Relaxed structures: Mg2In3MnS8

In Mg2In3MnS8, one Mg atom in 4 was replaced by Ca, Ga or Ag. All runs used one cell of 28 atoms, in which the atoms and the lattice relaxed.

Mg2In3MnS8 (R-3m), spin-polarized, relaxed in r2SCAN+rVV10:
{"group": "R-3m", "cell": {"a": 7.56, "c": 18.262}, "sites": [["In", "9d", 0, 0.5, 0.5], ["Mg", "6c", 0, 0, 0.3763], ["Mn", "3a", 0, 0, 0], ["S", "6c", 0, 0, 0.2432], ["S", "18h", 0.0264, 0.5132, 0.748]]}

Mg2In3MnS8 (R-3m), spin-polarized, relaxed in HSE12s:
{"group": "R-3m", "cell": {"a": 7.592, "c": 18.315}, "sites": [["In", "9d", 0, 0.5, 0.5], ["Mg", "6c", 0, 0, 0.3761], ["Mn", "3a", 0, 0, 0], ["S", "6c", 0, 0, 0.2426], ["S", "18h", 0.0242, 0.5121, 0.7501]]}

Mg2In3MnS8 (R-3m), spin-polarized, relaxed in HSE06:
{"group": "R-3m", "cell": {"a": 7.593, "c": 18.326}, "sites": [["In", "9d", 0, 0.5, 0.5], ["Mg", "6c", 0, 0, 0.3761], ["Mn", "3a", 0, 0, 0], ["S", "6c", 0, 0, 0.2427], ["S", "18h", 0.0257, 0.5129, 0.7492]]}

Ca substituting for Mg in Mg2In3MnS8 (R-3m), 1 in 4, spin-polarized, relaxed in r2SCAN:
28
Lattice="-7.6691 0 0 -3.8345 -6.6416 0 0 4.4277 12.2686" pbc="T T T"
Mn 0 0 0.002
Mg -3.835 -2.214 0.831
S -3.835 -4.565 1.532
S -5.871 -1.038 1.532
S -1.798 -1.038 1.532
S -7.669 -4.428 1.657
In -9.589 -5.536 3.019
In -5.749 -5.536 3.019
In -7.669 -2.21 3.019
S -7.669 0 4.359
S -9.394 -3.432 4.669
S -5.944 -3.432 4.669
S -3.835 0.222 4.669
Mg -3.835 -2.214 5.371
Mn -3.835 2.214 6.134
Ca -7.669 0 6.977
S -7.669 -2.552 7.618
S -5.459 1.276 7.618
S -2.21 1.276 7.618
S -3.835 -2.214 7.812
In -3.835 0.002 9.253
In -5.75 3.32 9.253
In -1.919 3.32 9.253
S -3.835 2.214 10.648
S -9.698 -1.171 10.701
S -5.64 -1.171 10.701
S -7.669 2.343 10.701
Mg -7.669 0 11.463

Ca substituting for Mg in Mg2In3MnS8 (R-3m), 1 in 4, spin-polarized, relaxed in PBEsol:
28
Lattice="-7.619 0 0 -3.8095 -6.5983 0 0 4.3988 12.1506" pbc="T T T"
Mn 0 0 0.001
Mg -3.81 -2.199 0.832
S -3.81 -4.569 1.479
S -5.861 -1.015 1.479
S -1.758 -1.015 1.479
S -7.619 -4.399 1.645
In -9.526 -5.5 2.998
In -5.712 -5.5 2.998
In -7.619 -2.197 2.998
S -7.619 0 4.334
S -9.321 -3.416 4.637
S -5.917 -3.416 4.637
S -3.81 0.235 4.637
Mg -3.81 -2.199 5.295
Mn -7.619 -4.399 6.069
Ca -7.619 0 6.941
S -7.619 -2.543 7.523
S -5.416 1.272 7.523
S -2.203 1.272 7.523
S -3.81 -2.199 7.736
In -3.81 0.003 9.156
In -5.711 3.298 9.156
In -1.908 3.298 9.156
S -3.81 2.199 10.54
S -9.664 -1.181 10.64
S -5.574 -1.181 10.64
S -7.619 2.361 10.64
Mg -7.619 0 11.346

Ca substituting for Mg in Mg2In3MnS8 (R-3m), 1 in 4, spin-polarized, relaxed in r2SCAN+rVV10:
28
Lattice="-7.6433 0 0 -3.8217 -6.6193 0 0 4.4129 12.2152" pbc="T T T"
Mn 0 0 0.001
Mg -3.822 -2.206 0.83
S -3.822 -4.552 1.518
S -5.853 -1.034 1.518
S -1.79 -1.034 1.518
S -7.643 -4.413 1.647
In -9.557 -5.518 3.008
In -5.73 -5.518 3.008
In -7.643 -2.203 3.008
S -7.643 0 4.348
S -9.366 -3.418 4.646
S -5.92 -3.418 4.646
S -3.822 0.217 4.646
Mg -3.822 -2.206 5.339
Mn -7.643 -4.413 6.103
Ca -7.643 0 6.958
S -7.643 -2.541 7.584
S -5.443 1.27 7.584
S -2.2 1.27 7.584
S -3.822 -2.206 7.774
In -3.822 0.003 9.211
In -5.73 3.308 9.211
In -1.913 3.308 9.211
S -3.822 2.206 10.606
S -9.666 -1.168 10.662
S -5.62 -1.168 10.662
S -7.643 2.336 10.662
Mg -7.643 0 11.414

Ca substituting for Mg in Mg2In3MnS8 (R-3m), 1 in 4, spin-polarized, relaxed in HSE12s:
28
Lattice="-7.6614 0 0 -3.8307 -6.635 0 0 4.4233 12.289" pbc="T T T"
Mn 0 0 0.003
Mg -3.831 -2.212 0.831
S -3.831 -4.54 1.574
S -5.847 -1.047 1.574
S -1.814 -1.047 1.574
S -7.661 -4.423 1.671
In -9.582 -5.532 3.012
In -5.74 -5.532 3.012
In -7.661 -2.205 3.012
S -7.661 0 4.34
S -9.389 -3.426 4.658
S -5.934 -3.426 4.658
S -3.831 0.217 4.658
Mg -3.831 -2.212 5.398
Mn -7.661 -4.423 6.136
Ca -7.661 0 6.955
S -7.661 -2.546 7.661
S -5.456 1.273 7.661
S -2.205 1.273 7.661
S -3.831 -2.212 7.838
In -3.831 0 9.28
In -5.746 3.318 9.28
In -1.915 3.318 9.28
S -9.671 -1.16 10.678
S -5.652 -1.16 10.678
S -3.831 2.212 10.66
S -7.661 2.321 10.678
Mg -7.661 0 11.482

Ca substituting for Mg in Mg2In3MnS8 (R-3m), 1 in 4, spin-polarized, relaxed in HSE06:
28
Lattice="-7.6705 0 0 -3.8352 -6.6428 0 0 4.4285 12.2761" pbc="T T T"
Mn 0 0 0.003
Mg -3.835 -2.214 0.837
S -3.835 -4.548 1.568
S -5.857 -1.047 1.568
S -1.814 -1.047 1.568
S -7.67 -4.429 1.669
In -9.595 -5.54 3.014
In -5.745 -5.54 3.014
In -7.67 -2.206 3.014
S -7.67 0 4.358
S -9.383 -3.44 4.681
S -5.958 -3.44 4.681
S -3.835 0.237 4.681
Mg -3.835 -2.214 5.392
Mn -7.67 -4.429 6.131
Ca -7.67 0 6.976
S -7.67 -2.567 7.614
S -5.447 1.284 7.614
S -2.223 1.284 7.614
S -3.835 -2.214 7.824
In -3.835 0 9.264
In -5.753 3.321 9.264
In -1.918 3.321 9.264
S -3.835 2.214 10.646
S -9.682 -1.162 10.667
S -5.659 -1.162 10.667
S -7.67 2.323 10.667
Mg -7.67 0 11.468

Ga substituting for Mg in Mg2In3MnS8 (R-3m), 1 in 4, spin-polarized, relaxed in r2SCAN:
28
Lattice="-7.5764 0 0 -3.7882 -6.5613 0 0 4.3742 12.2002" pbc="T T T"
Mn -7.576 0 0.027
Mg -3.788 -2.187 0.8
S -3.788 -4.553 1.529
S -5.837 -1.004 1.529
S -1.739 -1.004 1.529
S -7.576 -4.374 1.619
In -9.45 -5.456 3.057
In -5.703 -5.456 3.057
In -7.576 -2.211 3.057
S -9.347 -3.352 4.561
S -5.806 -3.352 4.561
S -7.576 0 4.588
S -3.788 0.143 4.561
Mg -3.788 -2.187 5.249
Mn -7.576 -4.374 6.031
Ga -7.576 0 6.909
S -7.576 -2.242 7.605
S -5.635 1.121 7.605
S -1.942 1.121 7.605
S -3.788 -2.187 7.718
In -9.507 -3.26 9.16
In -5.646 -3.26 9.16
In -3.788 -0.042 9.16
S -3.788 2.187 10.487
S -9.62 -1.18 10.716
S -5.533 -1.18 10.716
S -7.576 2.36 10.716
Mg -7.576 0 11.389

Ga substituting for Mg in Mg2In3MnS8 (R-3m), 1 in 4, spin-polarized, relaxed in PBEsol:
28
Lattice="-7.5329 0 0 -3.7665 -6.5237 0 0 4.3491 12.0965" pbc="T T T"
Mn -7.533 0 0.024
Mg -3.766 -2.175 0.807
S -3.766 -4.548 1.49
S -5.822 -0.988 1.49
S -1.711 -0.988 1.49
S -7.533 -4.349 1.604
In -9.397 -5.425 3.03
In -5.669 -5.425 3.03
In -7.533 -2.197 3.03
S -9.273 -3.345 4.55
S -5.793 -3.345 4.55
S -7.533 0 4.538
S -3.766 0.165 4.55
Mg -3.766 -2.175 5.189
Mn -7.533 -4.349 5.99
Ga -7.533 0 6.858
S -7.533 -2.257 7.517
S -5.578 1.128 7.517
S -1.955 1.128 7.517
S -3.766 -2.175 7.651
In -9.451 -3.242 9.083
In -5.615 -3.242 9.083
In -3.766 -0.04 9.083
S -3.766 2.175 10.402
S -9.584 -1.184 10.651
S -5.482 -1.184 10.651
S -7.533 2.369 10.651
Mg -7.533 0 11.274

Ga substituting for Mg in Mg2In3MnS8 (R-3m), 1 in 4, spin-polarized, relaxed in r2SCAN+rVV10:
28
Lattice="-7.5505 0 0 -3.7753 -6.539 0 0 4.3593 12.1501" pbc="T T T"
Mn -7.551 0 0.026
Mg -3.775 -2.18 0.799
S -3.775 -4.535 1.521
S -5.815 -1.002 1.521
S -1.735 -1.002 1.521
S -7.551 -4.359 1.608
In -9.417 -5.437 3.045
In -5.684 -5.437 3.045
In -7.551 -2.204 3.045
S -9.315 -3.341 4.548
S -5.786 -3.341 4.548
S -3.775 0.142 4.548
S -7.551 0 4.568
Mg -3.775 -2.18 5.225
Mn -7.551 -4.359 6.012
Ga -7.551 0 6.881
S -7.551 -2.237 7.571
S -5.614 1.118 7.571
S -1.937 1.118 7.571
S -3.775 -2.18 7.681
In -9.474 -3.249 9.122
In -5.628 -3.249 9.122
In -3.775 -0.041 9.122
S -3.775 2.18 10.449
S -9.586 -1.175 10.673
S -5.515 -1.175 10.673
S -7.551 2.35 10.673
Mg -7.551 0 11.337

Ga substituting for Mg in Mg2In3MnS8 (R-3m), 1 in 4, spin-polarized, relaxed in HSE12s:
28
Lattice="-7.5712 0 0 -3.7856 -6.5569 0 0 4.3713 12.1973" pbc="T T T"
Mn -7.571 0 0.026
Mg -3.786 -2.186 0.795
S -3.786 -4.54 1.558
S -7.571 -4.371 1.626
S -5.825 -1.008 1.558
S -1.746 -1.008 1.558
In -9.44 -5.45 3.062
In -5.702 -5.45 3.062
In -7.571 -2.213 3.062
S -9.349 -3.345 4.533
S -5.793 -3.345 4.533
S -3.786 0.132 4.533
S -7.571 0 4.587
Mg -3.786 -2.186 5.243
Mn -7.571 -4.371 6.035
Ga -7.571 0 6.909
S -7.571 -2.229 7.628
S -5.641 1.114 7.628
S -1.93 1.114 7.628
S -3.786 -2.186 7.723
In -9.501 -3.257 9.154
In -5.642 -3.257 9.154
In -3.786 -0.042 9.154
S -3.786 2.186 10.468
S -9.605 -1.174 10.685
S -5.538 -1.174 10.685
S -7.571 2.348 10.685
Mg -7.571 0 11.393

Ga substituting for Mg in Mg2In3MnS8 (R-3m), 1 in 4, spin-polarized, relaxed in HSE06:
28
Lattice="-7.5775 0 0 -3.7887 -6.5623 0 0 4.3749 12.2077" pbc="T T T"
Mn -7.578 0 0.026
Mg -3.789 -2.187 0.793
S -3.789 -4.556 1.538
S -5.84 -1.003 1.538
S -1.738 -1.003 1.538
S -7.577 -4.375 1.627
In -9.449 -5.455 3.064
In -5.706 -5.455 3.064
In -7.577 -2.214 3.064
S -9.355 -3.349 4.542
S -5.8 -3.349 4.542
S -3.789 0.135 4.542
S -7.578 0 4.589
Mg -3.789 -2.187 5.246
Mn -7.577 -4.375 6.035
Ga -7.578 0 6.919
S -7.578 -2.235 7.631
S -5.642 1.118 7.631
S -1.936 1.118 7.631
S -3.789 -2.187 7.729
In -9.508 -3.26 9.162
In -5.647 -3.26 9.162
In -3.789 -0.042 9.162
S -3.789 2.187 10.481
S -9.623 -1.181 10.714
S -5.532 -1.181 10.714
S -7.578 2.362 10.714
Mg -7.577 0 11.406

Ag substituting for Mg in Mg2In3MnS8 (R-3m), 1 in 4, spin-polarized, relaxed in r2SCAN:
28
Lattice="-7.5697 0 0 -3.7849 -6.5556 0 0 4.3704 12.2385" pbc="T T T"
Mg -3.785 -2.185 0.76
S -3.785 -4.542 1.466
S -5.826 -1.007 1.466
S -1.743 -1.007 1.466
S -7.57 -4.37 1.683
In -7.57 -2.175 3.07
In -5.686 1.088 3.07
In -1.884 1.088 3.07
S -7.57 0 4.4
S -9.29 -3.377 4.672
S -5.849 -3.377 4.672
S -3.785 0.198 4.672
Mg -3.785 -2.185 5.381
Mn -3.785 2.185 6.167
Ag -7.57 0 6.901
S -7.57 -2.419 7.574
S -5.475 1.21 7.574
S -2.095 1.21 7.574
S -3.785 -2.185 7.8
In -3.785 0.014 9.168
In -5.665 3.271 9.168
In -1.904 3.271 9.168
S -3.785 2.185 10.585
S -9.614 -1.18 10.742
S -5.526 -1.18 10.742
S -7.57 2.36 10.742
Mg -7.57 0 11.476
Mn -3.785 -2.185 12.231

Ag substituting for Mg in Mg2In3MnS8 (R-3m), 1 in 4, spin-polarized, relaxed in PBEsol:
28
Lattice="-7.5113 0 0 -3.7557 -6.505 0 0 4.3367 12.124" pbc="T T T"
Mg -3.756 -2.168 0.767
S -3.756 -4.54 1.421
S -5.809 -0.983 1.421
S -1.702 -0.983 1.421
S -7.511 -4.337 1.666
In -7.511 -2.159 3.047
In -5.641 1.08 3.047
In -1.87 1.08 3.047
S -7.511 0 4.385
S -9.198 -3.363 4.656
S -5.824 -3.363 4.656
S -3.756 0.22 4.656
Mg -3.756 -2.168 5.31
Mn -3.756 2.168 6.119
Ag -7.511 0 6.846
S -7.511 -2.401 7.474
S -5.432 1.201 7.474
S -2.08 1.201 7.474
S -3.756 -2.168 7.721
In -3.756 0.015 9.072
In -5.621 3.245 9.072
In -1.891 3.245 9.072
S -3.756 2.168 10.481
S -9.568 -1.188 10.676
S -5.454 -1.188 10.676
S -7.511 2.375 10.676
Mg -7.511 0 11.349
Mn -3.756 -2.168 12.116

Ag substituting for Mg in Mg2In3MnS8 (R-3m), 1 in 4, spin-polarized, relaxed in r2SCAN+rVV10:
28
Lattice="-7.5419 0 0 -3.771 -6.5315 0 0 4.3543 12.1868" pbc="T T T"
Mg -3.771 -2.177 0.761
S -3.771 -4.525 1.458
S -5.804 -1.003 1.458
S -1.738 -1.003 1.458
S -7.542 -4.354 1.672
In -7.542 -2.167 3.058
In -5.665 1.084 3.058
In -1.877 1.084 3.058
S -7.542 0 4.39
S -9.258 -3.364 4.655
S -5.826 -3.364 4.655
S -3.771 0.196 4.655
Mg -3.771 -2.177 5.353
Mn -3.771 2.177 6.14
Ag -7.542 0 6.878
S -7.542 -2.406 7.539
S -5.458 1.203 7.539
S -2.084 1.203 7.539
S -3.771 -2.177 7.762
In -3.771 0.014 9.128
In -5.644 3.259 9.128
In -1.897 3.259 9.128
S -3.771 2.177 10.544
S -9.578 -1.175 10.699
S -5.506 -1.175 10.699
S -7.542 2.351 10.699
Mg -7.542 0 11.423
Mn -3.771 -2.177 12.179

Ag substituting for Mg in Mg2In3MnS8 (R-3m), 1 in 4, spin-polarized, relaxed in HSE12s:
28
Lattice="-7.5766 0 0 -3.7883 -6.5616 0 0 4.3744 12.2699" pbc="T T T"
Mg -3.788 -2.187 0.762
S -3.788 -4.528 1.505
S -5.815 -1.017 1.505
S -1.761 -1.017 1.505
S -7.577 -4.374 1.694
In -7.577 -2.179 3.075
In -5.689 1.09 3.075
In -1.887 1.09 3.075
S -7.577 0 4.382
S -9.316 -3.37 4.642
S -5.837 -3.37 4.642
S -3.788 0.179 4.642
Mg -3.788 -2.187 5.397
Mn -3.788 2.187 6.157
Ag -7.577 0 6.888
S -7.577 -2.412 7.642
S -5.487 1.206 7.642
S -2.089 1.206 7.642
S -3.788 -2.187 7.833
In -3.788 0.011 9.205
In -5.673 3.275 9.205
In -1.904 3.275 9.205
S -3.788 2.187 10.612
S -9.604 -1.171 10.733
S -5.549 -1.171 10.733
S -7.577 2.341 10.733
Mg -7.577 0 11.514
Mn -3.788 -2.187 12.267

Ag substituting for Mg in Mg2In3MnS8 (R-3m), 1 in 4, spin-polarized, relaxed in HSE06:
28
Lattice="-7.5754 0 0 -3.7877 -6.5605 0 0 4.3737 12.257" pbc="T T T"
Mg -3.788 -2.187 0.759
S -3.788 -4.536 1.489
S -5.822 -1.012 1.489
S -1.754 -1.012 1.489
S -7.575 -4.374 1.695
In -7.575 -2.177 3.072
In -5.69 1.088 3.072
In -1.885 1.088 3.072
S -7.575 0 4.386
S -9.297 -3.38 4.669
S -5.854 -3.38 4.669
S -3.788 0.199 4.669
Mg -3.788 -2.187 5.398
Mn -3.788 2.187 6.165
Ag -7.575 0 6.887
S -7.575 -2.427 7.601
S -5.473 1.214 7.601
S -2.102 1.214 7.601
S -3.788 -2.187 7.824
In -3.788 0.014 9.187
In -5.669 3.273 9.187
In -1.906 3.273 9.187
S -3.788 2.187 10.597
S -9.612 -1.176 10.736
S -5.539 -1.176 10.736
S -7.575 2.352 10.736
Mg -7.575 0 11.499
Mn -3.788 -2.187 12.251
